Computed properties of CoTc (C2/m)

This crystal was modelled from Tc (P63/mmc) by replacing 50% of the Tc by Co in an ordered pattern.

How was it computed?
PBE: plane-wave DFT (VASP), gave the structure
MACE-MPA-0: machine-learned potential, relaxed for itself

Computing times, on virtual CPUs of a shared server
Method | k-points | One run
PBE (VASP) | 14×14×14 | 5.4 min on 12 CPUs
rSCAN (VASP) | 14×14×14 | 9.9 min on 12 CPUs
MACE-MPA-0 | n/a | under 1 s on 1 CPU
One run is the wall time to compute the 4-atom cell from scratch, at fixed geometry with those k-points, plus any analysis of its bands, orbitals and charges, which differs between methods.

The plasma energy is the unscreened one, from the bands' slopes on the Fermi surface, which was sampled on a fine grid of its own, and not on the k-mesh. It is not the plasmon's energy, which is shifted by transitions between bands. Among metals that have been measured, Drude fits to optical data mostly come within 10% of such values for simple and noble metals. They are up to about 40% lower for transition metals and their compounds, and lower still for strongly correlated ones. The mean over directions is a root mean square. The spins were started parallel, and another order may lie lower.

Where are the atoms?
data_CoTc
_symmetry_space_group_name_H-M 'C2/m'
_symmetry_Int_Tables_number 12
_cell_length_a 9.392
_cell_length_b 2.619
_cell_length_c 4.51
_cell_angle_alpha 90
_cell_angle_beta 116.79
_cell_angle_gamma 90
loop_
_atom_site_label
_atom_site_fract_x
_atom_site_fract_y
_atom_site_fract_z
Co1 0.1273 0 0.7972
Tc1 0.619 0 0.2888

What does the calculation predict?
Formation energy (eV/atom): PBE gives 0.045, MACE-MPA-0 gives 0.060
Spin moment per atom (μB): PBE gives 0.12
Volume per atom (Å³): PBE gives 12.38, MACE-MPA-0 gives 12.50
Drude plasma energy (mean over directions), in eV: PBE gives 5.85

It has no band gap in PBE, and the states at the Fermi level are mainly Co d and Tc d. In Quantum ESPRESSO, PBE gives a spin moment per atom of 0.17 μB. rSCAN in the program VASP disagrees on the spin moment per atom, giving 0.48 μB.

What is known of its stability?
At 0 K, MACE-MPA-0 finds no imaginary vibration in a supercell of 64 atoms. In PBE it is unstable against its elements.